Relaxed structures from a DFT study of W on B's site in BP (F-43m)

They can include metastable forms, forms that only their symmetry keeps from distorting, and reference structures, such as a clean host or a free molecule. Many lattices were held, and may come from another functional.

A supercell with the defect (31 B, 32 P and 1 W atoms, charge -1), relaxed in r2SCAN:
64
Lattice="0 9.0641 0 -9.0641 0 0 0 0 9.0641" pbc="T T T"
B -4.532 0 0
W 0 0 -0.001
B -6.751 2.313 0.004
B -4.532 4.532 0
B 0 4.532 0
B -2.313 6.751 0.004
P -3.399 1.129 1.129
P -5.641 3.423 1.129
P -1.129 3.399 1.129
P -3.423 5.641 1.129
P -7.935 5.665 1.129
P -5.665 7.935 1.129
P -7.785 1.279 1.279
P -1.279 7.785 1.279
B -6.751 0.004 2.313
B -9.06 2.313 2.313
B -4.529 2.264 2.264
B -6.8 4.535 2.264
B -2.264 4.529 2.264
B -4.535 6.8 2.264
B -0.004 6.751 2.313
B -2.313 9.06 2.313
P -5.641 1.129 3.423
P -1.129 1.129 3.399
P -7.935 3.423 3.423
P -3.396 3.396 3.396
P -1.129 5.641 3.423
P -5.668 5.668 3.396
P -7.935 7.935 3.399
P -3.423 7.935 3.423
B -4.532 0 4.532
B 0 0 4.532
B -6.8 2.264 4.535
B -2.264 2.264 4.528
B -4.532 4.532 4.532
B 0 4.532 4.532
B -6.8 6.8 4.528
B -2.264 6.8 4.535
P -3.423 1.129 5.64
P -1.129 3.423 5.64
P -7.935 5.641 5.64
P -5.641 7.935 5.64
P -7.935 1.129 5.665
P -5.668 3.396 5.667
P -3.396 5.668 5.667
P -1.129 7.935 5.665
B -2.313 0.004 6.75
B -4.535 2.264 6.8
B -0.004 2.313 6.75
B -6.8 4.529 6.8
B -2.264 4.535 6.8
B -9.06 6.751 6.75
B -4.529 6.8 6.8
B -6.751 9.06 6.75
P -1.28 1.28 7.784
P -7.784 7.784 7.784
P -5.665 1.13 7.934
P -7.935 3.399 7.934
P -3.423 3.423 7.935
P -5.641 5.641 7.935
P -1.129 5.665 7.934
P -3.399 7.935 7.934
B -2.313 2.313 9.06
B -6.751 6.751 9.06

A supercell with the defect (107 B, 108 P and 1 W atoms, charge -1), relaxed in r2SCAN:
216
Lattice="0 13.5962 0 -13.5962 0 0 0 0 13.5962" pbc="T T T"
B -9.062 0.001 -0.001
B -4.533 0 0
B -11.274 2.322 0.003
B -6.798 2.268 0
B 0.001 4.534 -0.001
B -9.041 4.555 0.002
B -11.328 6.799 0
B -6.798 6.798 -0.001
B -2.267 6.798 0
B -4.555 9.041 0.003
B 0 9.063 0
B -6.798 11.329 0
B -2.323 11.273 0.005
W -0.008 13.588 0.008
P -7.931 1.134 1.134
P -3.401 1.13 1.131
P -10.161 3.435 1.132
P -5.667 3.402 1.134
P -1.13 3.402 1.13
P -12.462 5.665 1.134
P -7.922 5.675 1.133
P -3.403 5.667 1.134
P -10.194 7.929 1.134
P -5.676 7.921 1.133
P -1.134 7.93 1.134
P -12.466 10.195 1.131
P -7.929 10.194 1.134
P -3.437 10.159 1.133
P -10.194 12.466 1.13
P -5.666 12.462 1.134
P -12.313 1.283 1.277
P -1.293 12.304 1.293
B -11.276 0.004 2.317
B -6.798 0 2.267
B -13.592 2.32 2.317
B -9.056 2.271 2.27
B -4.533 2.264 2.264
B -11.325 4.541 2.27
B -6.797 4.535 2.267
B -2.263 4.533 2.263
B -9.061 6.799 2.267
B -4.535 6.797 2.267
B 0 6.798 2.267
B -11.332 9.064 2.264
B -6.799 9.062 2.267
B -2.271 9.055 2.271
B -9.063 11.333 2.263
B -4.541 11.325 2.271
B -0.005 11.273 2.323
B -2.323 13.592 2.323
P -10.162 1.132 3.435
P -5.668 1.133 3.403
P -1.131 1.13 3.401
P -12.464 3.434 3.435
P -7.927 3.402 3.402
P -3.396 3.396 3.396
P -10.195 5.669 3.402
P -5.664 5.664 3.4
P -1.134 5.667 3.403
P -12.463 7.928 3.403
P -7.933 7.932 3.4
P -3.403 7.926 3.403
P -10.2 10.2 3.396
P -5.67 10.194 3.403
P -1.133 10.159 3.437
P -12.466 12.465 3.401
P -7.929 12.463 3.403
P -3.437 12.463 3.437
B 0 0 4.533
B -11.325 2.271 4.54
B -6.797 2.268 4.534
B -2.264 2.264 4.533
B -9.063 4.533 4.533
B -4.53 4.531 4.53
B -11.328 6.8 4.534
B -6.798 6.798 4.532
B -2.267 6.797 4.535
B -9.066 9.066 4.53
B -4.533 9.063 4.533
B -11.332 11.333 4.533
B -6.799 11.329 4.535
B -2.271 11.325 4.541
B -9.042 0.003 4.553
B -13.593 4.554 4.553
B -0.003 9.041 4.555
B -4.555 13.593 4.555
P -12.462 1.134 5.665
P -7.922 1.133 5.675
P -3.403 1.133 5.668
P -10.195 3.402 5.669
P -5.664 3.4 5.664
P -1.134 3.402 5.667
P -12.463 5.675 5.675
P -7.931 5.665 5.666
P -3.4 5.664 5.664
P -10.196 7.932 5.664
P -5.666 7.93 5.666
P -1.133 7.921 5.676
P -12.463 10.193 5.668
P -7.933 10.196 5.664
P -3.403 10.194 5.67
P -10.194 12.462 5.667
P -5.676 12.463 5.676
P -1.134 12.462 5.666
B -11.328 0 6.798
B -6.798 0.001 6.798
B -2.267 0 6.798
B -9.061 2.268 6.799
B -4.534 2.268 6.797
B 0 2.268 6.798
B -11.328 4.535 6.799
B -6.798 4.532 6.798
B -2.267 4.535 6.797
B -9.064 6.798 6.798
B -4.532 6.798 6.798
B 0.001 6.798 6.798
B -11.328 9.062 6.797
B -6.798 9.064 6.798
B -2.267 9.062 6.799
B -9.061 11.329 6.797
B -4.535 11.329 6.799
B 0 11.329 6.798
P -10.193 1.133 7.928
P -5.675 1.133 7.922
P -1.134 1.134 7.931
P -12.463 3.403 7.928
P -7.932 3.4 7.932
P -3.402 3.402 7.927
P -10.196 5.664 7.932
P -5.666 5.665 7.931
P -1.133 5.675 7.922
P -12.463 7.921 7.922
P -7.931 7.931 7.931
P -3.4 7.932 7.933
P -10.195 10.194 7.927
P -5.664 10.196 7.933
P -1.134 10.194 7.929
P -12.462 12.462 7.931
P -7.922 12.463 7.922
P -3.403 12.463 7.929
B -4.553 0.003 9.042
B -0.002 4.555 9.041
B -13.593 9.043 9.042
B -9.041 13.594 9.041
B 0.001 0.001 9.062
B -11.332 2.265 9.062
B -6.799 2.268 9.061
B -2.27 2.271 9.056
B -9.065 4.531 9.065
B -4.533 4.533 9.063
B -11.328 6.798 9.061
B -6.798 6.798 9.064
B -2.267 6.799 9.061
B -9.063 9.064 9.063
B -4.53 9.066 9.066
B -11.325 11.326 9.056
B -6.797 11.329 9.061
B -2.263 11.333 9.063
P -12.466 1.131 10.194
P -7.928 1.133 10.193
P -3.435 1.132 10.162
P -10.2 3.397 10.2
P -5.669 3.402 10.195
P -1.132 3.435 10.161
P -12.463 5.668 10.193
P -7.932 5.664 10.196
P -3.402 5.669 10.195
P -10.195 7.927 10.195
P -5.664 7.932 10.196
P -1.134 7.929 10.194
P -12.464 10.161 10.162
P -7.927 10.194 10.195
P -3.396 10.2 10.2
P -10.161 12.464 10.161
P -5.667 12.462 10.194
P -1.13 12.466 10.194
B -6.798 0 11.328
B -2.317 0.004 11.276
B -9.062 2.265 11.332
B -4.54 2.271 11.325
B -0.003 2.322 11.274
B -11.332 4.534 11.332
B -6.799 4.535 11.328
B -2.27 4.541 11.325
B -9.061 6.798 11.328
B -4.534 6.8 11.328
B 0 6.799 11.328
B -11.325 9.056 11.325
B -6.797 9.062 11.328
B -2.264 9.064 11.332
B -13.592 11.279 11.276
B -9.056 11.326 11.325
B -4.533 11.333 11.332
B -11.274 13.593 11.274
P -1.277 1.283 12.313
P -12.313 12.319 12.313
P -10.194 1.131 12.466
P -5.665 1.134 12.462
P -12.466 3.402 12.466
P -7.928 3.403 12.463
P -3.435 3.434 12.464
P -10.193 5.668 12.463
P -5.675 5.675 12.463
P -1.134 5.665 12.462
P -12.462 7.931 12.462
P -7.922 7.921 12.463
P -3.403 7.928 12.463
P -10.162 10.161 12.464
P -5.668 10.193 12.463
P -1.131 10.195 12.466
P -7.931 12.462 12.462
P -3.401 12.465 12.466
B -2.317 2.32 13.592
B -4.553 4.554 13.593
B -9.042 9.043 13.593
B -11.276 11.279 13.592

A supercell with the defect (31 B, 32 P and 1 W atoms, charge -1), relaxed in HSE06 with r2SCAN's correction to the forces for the k-mesh:
64
Lattice="0 9.0329 0 -9.0329 0 0 0 0 9.0329" pbc="T T T"
B -6.725 2.308 0.002
B -2.305 6.728 0.002
P -3.388 1.124 1.127
P -5.622 3.41 1.126
P -1.127 3.385 1.127
P -7.909 5.645 1.127
P -3.413 5.62 1.126
P -5.648 7.906 1.127
P -7.756 1.277 1.279
P -1.279 7.753 1.279
B -6.726 0.005 2.305
B -9.028 2.307 2.305
B -4.512 2.257 2.255
B -6.776 4.521 2.255
B -2.255 4.515 2.255
B -0.002 6.728 2.305
B -4.518 6.778 2.255
B -2.305 9.031 2.305
P -5.622 1.124 3.413
P -1.127 1.124 3.388
P -7.909 3.41 3.413
P -3.386 3.383 3.386
P -5.65 5.647 3.386
P -1.126 5.62 3.413
P -7.909 7.906 3.388
P -3.413 7.907 3.413
B -9.032 0.001 4.515
B -4.515 0.001 4.515
B -6.776 2.257 4.518
B -2.255 2.257 4.512
B -9.032 4.518 4.515
B -4.515 4.518 4.515
B -6.776 6.778 4.512
B -2.255 6.778 4.518
P -7.909 1.124 5.648
P -3.413 1.124 5.622
P -5.65 3.383 5.65
P -1.126 3.41 5.622
P -7.909 5.62 5.622
P -3.386 5.647 5.65
P -5.622 7.907 5.622
P -1.127 7.906 5.648
B -2.305 0.005 6.726
B -0.002 2.308 6.725
B -9.028 6.728 6.726
B -6.725 9.031 6.725
B -4.518 2.257 6.776
B -6.776 4.515 6.776
B -2.255 4.521 6.776
B -4.512 6.778 6.776
P -1.279 1.277 7.756
P -7.756 7.754 7.756
P -5.648 1.124 7.909
P -7.909 3.385 7.909
P -3.413 3.41 7.909
P -5.622 5.62 7.909
P -1.127 5.645 7.909
P -3.388 7.906 7.909
W -9.032 0.001 9.031
B -4.515 0.001 9.032
B -2.305 2.307 9.028
B -9.032 4.518 9.032
B -4.515 4.518 9.032
B -6.725 6.728 9.028

A supercell with the defect (31 B, 32 P and 1 W atoms, charge -1), relaxed in PBEsol with r2SCAN's correction to the forces for the k-mesh:
64
Lattice="0 9.0421 0 -9.0421 0 0 0 0 9.0421" pbc="T T T"
W 0 0 0
B -4.52 4.523 -0.001
B -2.307 6.735 -0.001
P -3.392 1.124 1.128
P -5.628 3.414 1.129
P -1.127 3.389 1.127
P -3.417 5.625 1.129
P -7.918 5.65 1.128
P -5.653 7.915 1.127
P -7.761 1.281 1.283
P -1.284 7.758 1.284
B -6.733 0.001 2.306
B -2.307 0.001 2.307
B -9.041 2.309 2.306
B -4.517 2.26 2.257
B -6.782 4.525 2.257
B -2.256 4.519 2.256
B 0.001 6.735 2.307
B -4.523 6.786 2.256
P -5.628 1.126 3.417
P -1.128 1.124 3.392
P -7.916 3.414 3.417
P -3.39 3.387 3.39
P -1.129 5.625 3.417
P -5.655 5.653 3.39
P -7.918 7.914 3.392
P -3.417 7.913 3.417
B -9.041 0.001 4.52
B -4.52 0.001 4.52
B -6.782 2.26 4.523
B -2.257 2.26 4.517
B -4.52 4.523 4.52
B 0.001 4.523 4.52
B -6.782 6.786 4.517
B -2.256 6.786 4.523
P -3.417 1.126 5.628
P -1.129 3.414 5.628
P -7.916 5.625 5.628
P -5.628 7.913 5.628
P -7.917 1.125 5.653
P -5.655 3.387 5.655
P -3.39 5.653 5.655
P -1.127 7.915 5.653
B -6.732 0.001 6.732
B -2.306 0.001 6.733
B -9.041 2.31 6.732
B -9.041 6.736 6.733
B -4.523 2.26 6.782
B -6.782 4.519 6.782
B -2.257 4.525 6.782
B -4.517 6.786 6.782
P -1.283 1.281 7.761
P -7.761 7.759 7.761
P -5.653 1.125 7.917
P -7.917 3.389 7.917
P -3.417 3.414 7.916
P -5.628 5.625 7.916
P -1.128 5.65 7.918
P -3.392 7.914 7.918
B -4.52 0.001 9.041
B -6.732 2.31 9.041
B -2.306 2.309 9.041
B -9.041 4.523 9.041
B -6.733 6.736 9.041
